Relaxed structures: TaMoN

In TaMoN, one Mo atom in 8 was replaced by Li, Co or Ni. All runs used one cell of 24 atoms, in which the atoms and the lattice relaxed.

Li substituting for Mo in TaMoN (P4/nmm), 1 in 8, relaxed in r2SCAN:
{"group": "I4mm", "cell": {"a": 6.137, "c": 15.575}, "sites": [["Li", "2a", 0, 0, 0.3044], ["Mo", "2a", 0, 0, 0.7989], ["Mo", "4b", 0, 0.5, 0.2972], ["Mo", "8c", 0.2495, 0.2495, 0.7022], ["N", "2a", 0, 0, 0.4365], ["N", "2a", 0, 0, 0.9404], ["N", "4b", 0, 0.5, 0.4381], ["N", "8c", 0.2499, 0.2499, 0.0614], ["Ta", "2a", 0, 0, 0.0837], ["Ta", "2a", 0, 0, 0.5821], ["Ta", "4b", 0, 0.5, 0.0834], ["Ta", "8c", 0.2499, 0.2499, 0.9155]]}

Li substituting for Mo in TaMoN (P4/nmm), 1 in 8, relaxed in PBEsol:
{"group": "I4mm", "cell": {"a": 6.116, "c": 15.435}, "sites": [["Li", "2a", 0, 0, 0.3046], ["Mo", "2a", 0, 0, 0.7989], ["Mo", "4b", 0, 0.5, 0.2972], ["Mo", "8c", 0.25, 0.25, 0.2022], ["N", "2a", 0, 0, 0.436], ["N", "2a", 0, 0, 0.9397], ["N", "4b", 0, 0.5, 0.4373], ["N", "8c", 0.2499, 0.2499, 0.0621], ["Ta", "2a", 0, 0, 0.0825], ["Ta", "2a", 0, 0, 0.5811], ["Ta", "4b", 0, 0.5, 0.0823], ["Ta", "8c", 0.2498, 0.2498, 0.4166]]}

Li substituting for Mo in TaMoN (P4/nmm), 1 in 8, relaxed in HSE06:
{"group": "I4mm", "cell": {"a": 6.117, "c": 15.489}, "sites": [["Li", "2a", 0, 0, 0.3041], ["Mo", "2a", 0, 0, 0.7988], ["Mo", "4b", 0, 0.5, 0.2969], ["Mo", "8c", 0.2485, 0.2485, 0.7026], ["N", "2a", 0, 0, 0.436], ["N", "2a", 0, 0, 0.9403], ["N", "4b", 0, 0.5, 0.4376], ["N", "8c", 0.2497, 0.2497, 0.0617], ["Ta", "2a", 0, 0, 0.0843], ["Ta", "2a", 0, 0, 0.5816], ["Ta", "4b", 0, 0.5, 0.0831], ["Ta", "8c", 0.2492, 0.2492, 0.9156]]}

Co substituting for Mo in TaMoN (P4/nmm), 1 in 8, spin-polarized, relaxed in r2SCAN:
{"group": "I4mm", "cell": {"a": 6.122, "c": 15.611}, "sites": [["Co", "2a", 0, 0, 0.3023], ["Mo", "2a", 0, 0, 0.7985], ["Mo", "4b", 0, 0.5, 0.2982], ["Mo", "8c", 0.2473, 0.2473, 0.2019], ["N", "2a", 0, 0, 0.439], ["N", "2a", 0, 0, 0.939], ["N", "4b", 0, 0.5, 0.4382], ["N", "8c", 0.2496, 0.2496, 0.5616], ["Ta", "2a", 0, 0, 0.0818], ["Ta", "2a", 0, 0, 0.5831], ["Ta", "4b", 0, 0.5, 0.0834], ["Ta", "8c", 0.2485, 0.2485, 0.4157]]}

Co substituting for Mo in TaMoN (P4/nmm), 1 in 8, spin-polarized, relaxed in PBEsol:
{"group": "I4mm", "cell": {"a": 6.099, "c": 15.46}, "sites": [["Co", "2a", 0, 0, 0.3064], ["Mo", "2a", 0, 0, 0.7982], ["Mo", "4b", 0, 0.5, 0.2983], ["Mo", "8c", 0.246, 0.246, 0.2017], ["N", "2a", 0, 0, 0.4364], ["N", "2a", 0, 0, 0.9374], ["N", "4b", 0, 0.5, 0.4373], ["N", "8c", 0.2494, 0.2494, 0.5624], ["Ta", "2a", 0, 0, 0.0795], ["Ta", "2a", 0, 0, 0.5817], ["Ta", "4b", 0, 0.5, 0.0821], ["Ta", "8c", 0.2485, 0.2485, 0.4171]]}

Co substituting for Mo in TaMoN (P4/nmm), 1 in 8, spin-polarized, relaxed in HSE06:
{"group": "I4mm", "cell": {"a": 6.107, "c": 15.529}, "sites": [["Co", "2a", 0, 0, 0.3006], ["Mo", "2a", 0, 0, 0.7984], ["Mo", "4b", 0, 0.5, 0.2977], ["Mo", "8c", 0.2485, 0.2485, 0.2021], ["N", "2a", 0, 0, 0.4397], ["N", "2a", 0, 0, 0.9391], ["N", "4b", 0, 0.5, 0.4377], ["N", "8c", 0.2499, 0.2499, 0.562], ["Ta", "2a", 0, 0, 0.0824], ["Ta", "2a", 0, 0, 0.5828], ["Ta", "4b", 0, 0.5, 0.0831], ["Ta", "8c", 0.2489, 0.2489, 0.4158]]}

Ni substituting for Mo in TaMoN (P4/nmm), 1 in 8, relaxed in r2SCAN (doubtful):
{"group": "I4mm", "cell": {"a": 6.112, "c": 15.662}, "sites": [["Mo", "2a", 0, 0, 0.7985], ["Mo", "4b", 0, 0.5, 0.2978], ["Mo", "8c", 0.2462, 0.2462, 0.2014], ["N", "2a", 0, 0, 0.4394], ["N", "2a", 0, 0, 0.939], ["N", "4b", 0, 0.5, 0.438], ["N", "8c", 0.2497, 0.2497, 0.5615], ["Ni", "2a", 0, 0, 0.3068], ["Ta", "2a", 0, 0, 0.0811], ["Ta", "2a", 0, 0, 0.5826], ["Ta", "4b", 0, 0.5, 0.0833], ["Ta", "8c", 0.249, 0.249, 0.4157]]}

Ni substituting for Mo in TaMoN (P4/nmm), 1 in 8, relaxed in PBEsol:
{"group": "I4mm", "cell": {"a": 6.095, "c": 15.503}, "sites": [["Mo", "2a", 0, 0, 0.7985], ["Mo", "4b", 0, 0.5, 0.2979], ["Mo", "8c", 0.246, 0.246, 0.2014], ["N", "2a", 0, 0, 0.438], ["N", "2a", 0, 0, 0.9381], ["N", "4b", 0, 0.5, 0.4371], ["N", "8c", 0.2494, 0.2494, 0.5623], ["Ni", "2a", 0, 0, 0.3073], ["Ta", "2a", 0, 0, 0.0794], ["Ta", "2a", 0, 0, 0.5818], ["Ta", "4b", 0, 0.5, 0.082], ["Ta", "8c", 0.2488, 0.2488, 0.4171]]}

Ni substituting for Mo in TaMoN (P4/nmm), 1 in 8, relaxed in HSE06:
{"group": "I4mm", "cell": {"a": 6.093, "c": 15.585}, "sites": [["Mo", "2a", 0, 0, 0.7978], ["Mo", "4b", 0, 0.5, 0.2973], ["Mo", "8c", 0.2463, 0.2463, 0.2021], ["N", "2a", 0, 0, 0.4414], ["N", "2a", 0, 0, 0.9384], ["N", "4b", 0, 0.5, 0.4376], ["N", "8c", 0.2497, 0.2497, 0.0622], ["Ni", "2a", 0, 0, 0.3038], ["Ta", "2a", 0, 0, 0.0812], ["Ta", "2a", 0, 0, 0.5826], ["Ta", "4b", 0, 0.5, 0.0831], ["Ta", "8c", 0.2483, 0.2483, 0.4154]]}
